Relaxed structures: GaAs

Biaxial strain was applied to GaAs in the (111) plane. Positive strain is tensile. The atoms and the rest of the lattice relaxed, so that the only stress is the imposed one.

GaAs (Pa-3), -3% biaxial strain in the (111) plane, relaxed in LDA (GPAW):
{"group": "R-3", "cell": {"a": 9.453, "c": 12.176}, "sites": [["As", "6c", 0, 0, 0.1425], ["As", "18f", 0.0158, 0.2597, 0.6182], ["Ga", "6c", 0, 0, 0.341], ["Ga", "18f", 0.0399, 0.2721, 0.1123]]}

GaAs (Pa-3), -1.5% biaxial strain in the (111) plane, relaxed in LDA (GPAW):
{"group": "R-3", "cell": {"a": 9.599, "c": 12.046}, "sites": [["As", "6c", 0, 0, 0.1407], ["As", "18f", 0.0173, 0.2594, 0.6194], ["Ga", "6c", 0, 0, 0.3413], ["Ga", "18f", 0.0424, 0.2722, 0.1132]]}

GaAs (Pa-3), +1.5% biaxial strain in the (111) plane, relaxed in LDA (GPAW):
{"group": "R-3", "cell": {"a": 9.891, "c": 11.822}, "sites": [["As", "6c", 0, 0, 0.1376], ["As", "18f", 0.0204, 0.7609, 0.6211], ["Ga", "6c", 0, 0, 0.3421], ["Ga", "18f", 0.0462, 0.774, 0.1145]]}

GaAs (Pa-3), +3% biaxial strain in the (111) plane, relaxed in LDA (GPAW):
{"group": "R-3", "cell": {"a": 10.037, "c": 11.723}, "sites": [["As", "6c", 0, 0, 0.1363], ["As", "18f", 0.0221, 0.7622, 0.6217], ["Ga", "6c", 0, 0, 0.3425], ["Ga", "18f", 0.0476, 0.7752, 0.1152]]}

GaAs (Pa-3), +3% biaxial strain in the (111) plane, other dimensions held, relaxed in LDA (GPAW):
{"group": "R-3", "cell": {"a": 10.037, "c": 11.935}, "sites": [["As", "6c", 0, 0, 0.1373], ["As", "18f", 0.0212, 0.7613, 0.621], ["Ga", "6c", 0, 0, 0.3408], ["Ga", "18f", 0.0478, 0.7747, 0.1141]]}
